Relaxed structures: In2Sn5

Films of In2Sn5 with (100) faces were cut to different thicknesses. Each has the bulk's composition, and bare surfaces. The in-plane lattice was held at the bulk's, and all atoms relaxed.

In2Sn5 (Immm), relaxed in PBEsol:
{"group": "Immm", "cell": {"a": 3.357, "b": 4.6, "c": 24.245}, "sites": [["In", "4i", 0, 0, 0.1349], ["Sn", "2a", 0, 0, 0], ["Sn", "4i", 0, 0, 0.4319], ["Sn", "4j", 0, 0.5, 0.2195]]}

The (100) surface of In2Sn5 (Immm), 5.0 Å film, relaxed in PBEsol (doubtful: the cell's symmetry or starting geometry may have kept it from a lower structure):
21
Lattice="4.599 0 0 0 24.2451 0 0 0 16.3569" pbc="T T F"
In 2.3 8.878 6.549
In 2.3 15.367 6.549
Sn 2.3 1.608 6.573
Sn 2.3 22.637 6.573
Sn 0 6.929 6.669
Sn 2.3 12.123 6.656
Sn 0 17.316 6.669
Sn 0 0 8.178
In 0 3.18 8.178
Sn 2.3 5.397 8.178
Sn 0 10.46 8.178
Sn 0 13.786 8.178
Sn 2.3 18.848 8.178
In 0 21.065 8.178
Sn 0 6.929 9.688
Sn 2.3 12.123 9.701
Sn 0 17.316 9.688
Sn 2.3 1.608 9.784
In 2.3 8.878 9.808
In 2.3 15.367 9.808
Sn 2.3 22.637 9.784

The (100) surface of In2Sn5 (Immm), 6.7 Å film, relaxed in PBEsol (doubtful: the cells may differ in a second way, such as a distortion that only some of them made, so their differences needn't come from the stated change):
28
Lattice="4.599 0 0 0 24.2451 0 0 0 18.0354" pbc="T T F"
In 2.3 8.823 5.743
In 2.3 15.422 5.743
Sn 2.3 12.123 6.215
Sn 0 7.129 7.097
Sn 0 17.116 7.097
Sn 0 10.327 7.424
Sn 0 13.918 7.424
Sn 2.3 1.646 7.57
Sn 2.3 22.599 7.57
Sn 2.3 5.271 7.849
Sn 2.3 18.974 7.849
Sn 0 0 8.808
In 0 3.487 8.909
In 0 20.759 8.909
In 2.3 8.636 9.126
In 2.3 15.609 9.126
Sn 2.3 12.123 9.227
Sn 0 6.852 10.186
Sn 0 17.393 10.186
Sn 0 10.477 10.466
Sn 0 13.768 10.466
Sn 2.3 1.796 10.612
Sn 2.3 22.449 10.612
Sn 2.3 4.993 10.938
Sn 2.3 19.252 10.938
Sn 0 0 11.821
In 0 3.299 12.293
In 0 20.946 12.293

The (100) surface of In2Sn5 (Immm), 8.4 Å film, relaxed in PBEsol (doubtful: the cell's symmetry or starting geometry may have kept it from a lower structure):
35
Lattice="4.599 0 0 0 24.2451 0 0 0 19.7139" pbc="T T F"
Sn 2.3 12.123 6.373
Sn 2.3 1.522 6.548
Sn 2.3 22.723 6.548
In 2.3 8.799 6.695
In 2.3 15.446 6.695
Sn 0 6.68 6.861
Sn 0 17.565 6.861
Sn 0 10.553 7.93
Sn 0 13.692 7.93
Sn 0 0 8.066
In 0 3.179 8.09
In 0 21.066 8.09
Sn 2.3 5.26 8.362
Sn 2.3 18.985 8.362
Sn 2.3 1.621 9.857
Sn 0 7.243 9.857
In 2.3 9.175 9.857
Sn 2.3 12.123 9.857
In 2.3 15.07 9.857
Sn 0 17.002 9.857
Sn 2.3 22.624 9.857
Sn 2.3 5.26 11.352
Sn 2.3 18.985 11.352
Sn 0 0 11.648
In 0 3.179 11.624
In 0 21.066 11.624
Sn 0 10.553 11.784
Sn 0 13.692 11.784
Sn 0 6.68 12.853
Sn 0 17.565 12.853
In 2.3 8.799 13.019
In 2.3 15.446 13.019
Sn 2.3 1.522 13.165
Sn 2.3 22.723 13.165
Sn 2.3 12.123 13.341
